Relaxed structures: Ba2Sc2O5

In Ba2Sc2O5, every Ba atom was replaced by Ca or Sr. Each began in the structure of Ba2Sc2O5, and the atoms and the lattice relaxed within its symmetry.

Ba2Sc2O5 (P4/mmm), relaxed in BLYP (VASP):
{"group": "P4/mmm", "cell": {"a": 4.21, "c": 8.409}, "sites": [["Ba", "1a", 0, 0, 0], ["Ba", "1b", 0, 0, 0.5], ["O", "1c", 0.5, 0.5, 0], ["O", "4i", 0, 0.5, 0.2793], ["Sc", "2h", 0.5, 0.5, 0.2377]]}

Ba2Sc2O5 (P4/mmm), relaxed in r2SCAN+D3(BJ) (our DFT code):
{"group": "P4/mmm", "cell": {"a": 4.132, "c": 8.184}, "sites": [["Ba", "1a", 0, 0, 0], ["Ba", "1b", 0, 0, 0.5], ["O", "1c", 0.5, 0.5, 0], ["O", "4i", 0, 0.5, 0.2793], ["Sc", "2h", 0.5, 0.5, 0.2394]]}

Ba2Sc2O5 (P4/mmm), relaxed in B3LYP (VASP):
{"group": "P4/mmm", "cell": {"a": 4.173, "c": 8.343}, "sites": [["Ba", "1a", 0, 0, 0], ["Ba", "1b", 0, 0, 0.5], ["O", "1c", 0.5, 0.5, 0], ["O", "4i", 0, 0.5, 0.2791], ["Sc", "2h", 0.5, 0.5, 0.2378]]}

Ca2Sc2O5 (P4/mmm), unstable to distortion according to a learned potential, relaxed in r2SCAN (our DFT code):
{"group": "P4/mmm", "cell": {"a": 4.002, "c": 7.588}, "sites": [["Ca", "1a", 0, 0, 0], ["Ca", "1b", 0, 0, 0.5], ["O", "1c", 0.5, 0.5, 0], ["O", "4i", 0, 0.5, 0.3028], ["Sc", "2h", 0.5, 0.5, 0.2576]]}

Ca2Sc2O5 (P4/mmm), unstable to distortion according to a learned potential, relaxed in BLYP (VASP):
{"group": "P4/mmm", "cell": {"a": 4.061, "c": 7.77}, "sites": [["Ca", "1a", 0, 0, 0], ["Ca", "1b", 0, 0, 0.5], ["O", "1c", 0.5, 0.5, 0], ["O", "4i", 0, 0.5, 0.3024], ["Sc", "2h", 0.5, 0.5, 0.2558]]}

Ca2Sc2O5 (P4/mmm), unstable to distortion according to a learned potential, relaxed in SCAN+rVV10 (VASP):
{"group": "P4/mmm", "cell": {"a": 4.005, "c": 7.571}, "sites": [["Ca", "1a", 0, 0, 0], ["Ca", "1b", 0, 0, 0.5], ["O", "1c", 0.5, 0.5, 0], ["O", "4i", 0, 0.5, 0.3033], ["Sc", "2h", 0.5, 0.5, 0.2587]]}

Ca2Sc2O5 (P4/mmm), unstable to distortion according to a learned potential, relaxed in B3LYP (VASP):
{"group": "P4/mmm", "cell": {"a": 4.031, "c": 7.702}, "sites": [["Ca", "1a", 0, 0, 0], ["Ca", "1b", 0, 0, 0.5], ["O", "1c", 0.5, 0.5, 0], ["O", "4i", 0, 0.5, 0.3019], ["Sc", "2h", 0.5, 0.5, 0.2561]]}

Sr2Sc2O5 (P4/mmm), unstable to distortion according to a learned potential, relaxed in r2SCAN (our DFT code):
{"group": "P4/mmm", "cell": {"a": 4.071, "c": 7.832}, "sites": [["O", "1c", 0.5, 0.5, 0], ["O", "4i", 0, 0.5, 0.2913], ["Sc", "2h", 0.5, 0.5, 0.2496], ["Sr", "1a", 0, 0, 0], ["Sr", "1b", 0, 0, 0.5]]}

Sr2Sc2O5 (P4/mmm), unstable to distortion according to a learned potential, relaxed in BLYP (VASP):
{"group": "P4/mmm", "cell": {"a": 4.134, "c": 8.026}, "sites": [["O", "1c", 0.5, 0.5, 0], ["O", "4i", 0, 0.5, 0.2909], ["Sc", "2h", 0.5, 0.5, 0.2477], ["Sr", "1a", 0, 0, 0], ["Sr", "1b", 0, 0, 0.5]]}

Sr2Sc2O5 (P4/mmm), unstable to distortion according to a learned potential, relaxed in r2SCAN+D3(BJ) (our DFT code):
{"group": "P4/mmm", "cell": {"a": 4.06, "c": 7.787}, "sites": [["O", "1c", 0.5, 0.5, 0], ["O", "4i", 0, 0.5, 0.2915], ["Sc", "2h", 0.5, 0.5, 0.2502], ["Sr", "1a", 0, 0, 0], ["Sr", "1b", 0, 0, 0.5]]}

Sr2Sc2O5 (P4/mmm), unstable to distortion according to a learned potential, relaxed in B3LYP (VASP):
{"group": "P4/mmm", "cell": {"a": 4.1, "c": 7.956}, "sites": [["O", "1c", 0.5, 0.5, 0], ["O", "4i", 0, 0.5, 0.2908], ["Sc", "2h", 0.5, 0.5, 0.2481], ["Sr", "1a", 0, 0, 0], ["Sr", "1b", 0, 0, 0.5]]}

Sr2Sc2O5 (P4/mmm), held on the lattice of Ba2Sc2O5, relaxed in r2SCAN (our DFT code):
{"group": "P4/mmm", "cell": {"a": 4.143, "c": 8.226}, "sites": [["O", "1c", 0.5, 0.5, 0], ["O", "4i", 0, 0.5, 0.2885], ["Sc", "2h", 0.5, 0.5, 0.2439], ["Sr", "1a", 0, 0, 0], ["Sr", "1b", 0, 0, 0.5]]}

Sr2Sc2O5 (P4/mmm), held on the lattice of Ba2Sc2O5, relaxed in PBEsol (our DFT code):
{"group": "P4/mmm", "cell": {"a": 4.116, "c": 8.144}, "sites": [["O", "1c", 0.5, 0.5, 0], ["O", "4i", 0, 0.5, 0.2898], ["Sc", "2h", 0.5, 0.5, 0.2449], ["Sr", "1a", 0, 0, 0], ["Sr", "1b", 0, 0, 0.5]]}

Sr2Sc2O5 (P4/mmm), held on the lattice of Ba2Sc2O5, relaxed in BLYP (VASP):
{"group": "P4/mmm", "cell": {"a": 4.21, "c": 8.409}, "sites": [["O", "1c", 0.5, 0.5, 0], ["O", "4i", 0, 0.5, 0.2879], ["Sc", "2h", 0.5, 0.5, 0.2424], ["Sr", "1a", 0, 0, 0], ["Sr", "1b", 0, 0, 0.5]]}

Sr2Sc2O5 (P4/mmm), held on the lattice of Ba2Sc2O5, relaxed in SCAN+rVV10 (VASP):
{"group": "P4/mmm", "cell": {"a": 4.136, "c": 8.195}, "sites": [["O", "1c", 0.5, 0.5, 0], ["O", "4i", 0, 0.5, 0.2892], ["Sc", "2h", 0.5, 0.5, 0.2447], ["Sr", "1a", 0, 0, 0], ["Sr", "1b", 0, 0, 0.5]]}

Sr2Sc2O5 (P4/mmm), held on the lattice of Ba2Sc2O5, relaxed in B3LYP (VASP):
{"group": "P4/mmm", "cell": {"a": 4.174, "c": 8.342}, "sites": [["O", "1c", 0.5, 0.5, 0], ["O", "4i", 0, 0.5, 0.2878], ["Sc", "2h", 0.5, 0.5, 0.2426], ["Sr", "1a", 0, 0, 0], ["Sr", "1b", 0, 0, 0.5]]}

Sr2Sc2O5 (P4/mmm), held on the lattice of Ba2Sc2O5, relaxed in HSE06 (VASP):
{"group": "P4/mmm", "cell": {"a": 4.139, "c": 8.232}, "sites": [["O", "1c", 0.5, 0.5, 0], ["O", "4i", 0, 0.5, 0.2885], ["Sc", "2h", 0.5, 0.5, 0.2437], ["Sr", "1a", 0, 0, 0], ["Sr", "1b", 0, 0, 0.5]]}
